Relaxed structures: HfIrNi

In HfIrNi, a fraction x of the Hf atoms was replaced by Zr. Every composition used one cell of 12 atoms with 4 of these sites, and the atoms and the lattice relaxed.

HfIrNi (P21/m), relaxed in r2SCAN:
{"group": "P2_1/m", "cell": {"a": 4.186, "b": 4.989, "c": 4.942, "beta": 115.03}, "sites": [["Hf", "2e", 0.285, 0.75, 0.5702], ["Ir", "2e", 0.4076, 0.25, 0.8152], ["Ni", "2a", 0, 0, 0]]}

HfIrNi (P21/m), relaxed in PBEsol:
{"group": "P2_1/m", "cell": {"a": 4.171, "b": 4.958, "c": 4.92, "beta": 115.07}, "sites": [["Hf", "2e", 0.2842, 0.75, 0.5686], ["Ir", "2e", 0.409, 0.25, 0.818], ["Ni", "2a", 0, 0, 0]]}

HfIrNi (P21/m), relaxed in r2SCAN+rVV10:
{"group": "P2_1/m", "cell": {"a": 4.173, "b": 4.974, "c": 4.924, "beta": 115.05}, "sites": [["Hf", "2e", 0.285, 0.75, 0.5702], ["Ir", "2e", 0.4078, 0.25, 0.8155], ["Ni", "2a", 0, 0, 0]]}

HfIrNi (P21/m), relaxed in HSE06:
{"group": "P2_1/m", "cell": {"a": 4.194, "b": 5.001, "c": 4.925, "beta": 115.16}, "sites": [["Hf", "2e", 0.2856, 0.75, 0.5717], ["Ir", "2e", 0.4063, 0.25, 0.813], ["Ni", "2a", 0, 0, 0]]}

Hf3ZrIr4Ni4 (Cm), relaxed in PBEsol:
{"group": "Cm", "cell": {"a": 8.336, "b": 9.93, "c": 4.93, "beta": 115.01}, "sites": [["Hf", "2a", 0.2325, 0, 0.4313], ["Hf", "4b", 0.0173, 0.2501, 0.5692], ["Ir", "2a", 0.0791, 0.5, 0.8176], ["Ir", "2a", 0.0802, 0, 0.8193], ["Ir", "4b", 0.1704, 0.2493, 0.1818], ["Ni", "4b", 0.3747, 0.1253, 0.9985], ["Ni", "4b", 0.3753, 0.3749, 0.0014], ["Zr", "2a", 0.2328, 0.5, 0.43]]}

Hf3ZrIr4Ni4 (Cm), relaxed in r2SCAN+rVV10:
{"group": "Cm", "cell": {"a": 8.34, "b": 9.966, "c": 4.938, "beta": 114.97}, "sites": [["Hf", "2a", 0.232, 0, 0.4299], ["Hf", "4b", 0.0177, 0.2502, 0.5709], ["Ir", "2a", 0.0783, 0.5, 0.8147], ["Ir", "2a", 0.0797, 0, 0.8173], ["Ir", "4b", 0.1711, 0.249, 0.1843], ["Ni", "4b", 0.3746, 0.1255, 0.998], ["Ni", "4b", 0.3753, 0.3748, 0.0019], ["Zr", "2a", 0.2326, 0.5, 0.4282]]}

Hf3ZrIr4Ni4 (Cm), relaxed in HSE06:
{"group": "Cm", "cell": {"a": 8.385, "b": 10.015, "c": 4.931, "beta": 115.12}, "sites": [["Hf", "2a", 0.232, 0, 0.4278], ["Hf", "4b", 0.0179, 0.25, 0.5724], ["Ir", "2a", 0.078, 0.5, 0.8128], ["Ir", "2a", 0.0784, 0, 0.8132], ["Ir", "4b", 0.1719, 0.2496, 0.1874], ["Ni", "4b", 0.3746, 0.1252, 0.9984], ["Ni", "4b", 0.3754, 0.3748, 0.0014], ["Zr", "2a", 0.232, 0.5, 0.4272]]}

HfZrIr2Ni2 (Pm), relaxed in r2SCAN:
{"group": "Pm", "cell": {"a": 4.178, "b": 5.008, "c": 4.967, "beta": 114.85}, "sites": [["Hf", "1b", 0.2858, 0.5, 0.5718], ["Ir", "1a", 0.408, 0, 0.816], ["Ir", "1b", 0.5923, 0.5, 0.1846], ["Ni", "2c", 0.9999, 0.2512, 0.9997], ["Zr", "1a", 0.7141, 0, 0.4281]]}

HfZrIr2Ni2 (Pm), relaxed in PBEsol:
{"group": "Pm", "cell": {"a": 4.165, "b": 4.972, "c": 4.94, "beta": 114.93}, "sites": [["Hf", "1b", 0.2848, 0.5, 0.5697], ["Ir", "1a", 0.4095, 0, 0.8189], ["Ir", "1b", 0.5908, 0.5, 0.1816], ["Ni", "2c", 0, 0.2508, 0.9999], ["Zr", "1a", 0.7149, 0, 0.4298]]}

HfZrIr2Ni2 (Pm), relaxed in r2SCAN+rVV10:
{"group": "Pm", "cell": {"a": 4.166, "b": 4.993, "c": 4.951, "beta": 114.86}, "sites": [["Hf", "1b", 0.2857, 0.5, 0.5717], ["Ir", "1a", 0.4083, 0, 0.8164], ["Ir", "1b", 0.5921, 0.5, 0.1842], ["Ni", "2c", 0.9999, 0.2512, 0.9997], ["Zr", "1a", 0.7142, 0, 0.4282]]}

HfZrIr2Ni2 (Pm), relaxed in HSE06:
{"group": "Pm", "cell": {"a": 4.191, "b": 5.014, "c": 4.936, "beta": 115.05}, "sites": [["Hf", "1b", 0.2861, 0.5, 0.573], ["Ir", "1a", 0.4065, 0, 0.8132], ["Ir", "1b", 0.594, 0.5, 0.1876], ["Ni", "2c", 0.9999, 0.2509, 0.9997], ["Zr", "1a", 0.7137, 0, 0.4267]]}

HfZr3Ir4Ni4 (Cm), relaxed in PBEsol:
{"group": "Cm", "cell": {"a": 8.325, "b": 9.958, "c": 4.95, "beta": 114.86}, "sites": [["Hf", "2a", 0.2678, 0, 0.5699], ["Ir", "2a", 0.4197, 0, 0.1803], ["Ir", "2a", 0.4208, 0.5, 0.1822], ["Ir", "4b", 0.3298, 0.2493, 0.819], ["Ni", "4b", 0.1248, 0.3753, 0.9986], ["Ni", "4b", 0.1252, 0.1249, 0.0013], ["Zr", "2a", 0.2675, 0.5, 0.5711], ["Zr", "4b", 0.4823, 0.2501, 0.4293]]}

HfZr3Ir4Ni4 (Cm), relaxed in r2SCAN+rVV10:
{"group": "Cm", "cell": {"a": 8.326, "b": 10.003, "c": 4.965, "beta": 114.78}, "sites": [["Hf", "2a", 0.2684, 0, 0.5716], ["Ir", "2a", 0.4202, 0, 0.1823], ["Ir", "2a", 0.4216, 0.5, 0.1851], ["Ir", "4b", 0.3291, 0.2489, 0.8164], ["Ni", "4b", 0.1247, 0.3754, 0.9983], ["Ni", "4b", 0.1253, 0.1248, 0.0017], ["Zr", "2a", 0.2677, 0.5, 0.5733], ["Zr", "4b", 0.4819, 0.2502, 0.4274]]}

HfZr3Ir4Ni4 (Cm), relaxed in HSE06:
{"group": "Cm", "cell": {"a": 8.376, "b": 10.039, "c": 4.944, "beta": 115.0}, "sites": [["Hf", "2a", 0.2682, 0, 0.5734], ["Ir", "2a", 0.4217, 0, 0.1872], ["Ir", "2a", 0.4221, 0.5, 0.1877], ["Ir", "4b", 0.3282, 0.2496, 0.8128], ["Ni", "4b", 0.1246, 0.3752, 0.9986], ["Ni", "4b", 0.1254, 0.1248, 0.0013], ["Zr", "2a", 0.2682, 0.5, 0.574], ["Zr", "4b", 0.4817, 0.25, 0.4261]]}

ZrIrNi (P21/m), relaxed in r2SCAN:
{"group": "P2_1/m", "cell": {"a": 4.171, "b": 5.026, "c": 4.995, "beta": 114.66}, "sites": [["Ir", "2e", 0.408, 0.25, 0.8159], ["Ni", "2a", 0, 0, 0], ["Zr", "2e", 0.2867, 0.75, 0.5737]]}

ZrIrNi (started in P21/m), relaxed in PBEsol:
{"group": "Cmcm", "cell": {"a": 4.16, "b": 9.008, "c": 4.986}, "sites": [["Ir", "4c", 0, 0.4096, 0.75], ["Ni", "4a", 0, 0, 0], ["Zr", "4c", 0, 0.2857, 0.25]]}

ZrIrNi (P21/m), relaxed in r2SCAN+rVV10:
{"group": "P2_1/m", "cell": {"a": 4.159, "b": 5.01, "c": 4.979, "beta": 114.67}, "sites": [["Ir", "2e", 0.4083, 0.25, 0.8165], ["Ni", "2a", 0, 0, 0], ["Zr", "2e", 0.2866, 0.75, 0.5735]]}

ZrIrNi (P21/m), relaxed in HSE06:
{"group": "P2_1/m", "cell": {"a": 4.186, "b": 5.024, "c": 4.951, "beta": 114.93}, "sites": [["Ir", "2e", 0.4061, 0.25, 0.8126], ["Ni", "2a", 0, 0, 0], ["Zr", "2e", 0.2867, 0.75, 0.5745]]}
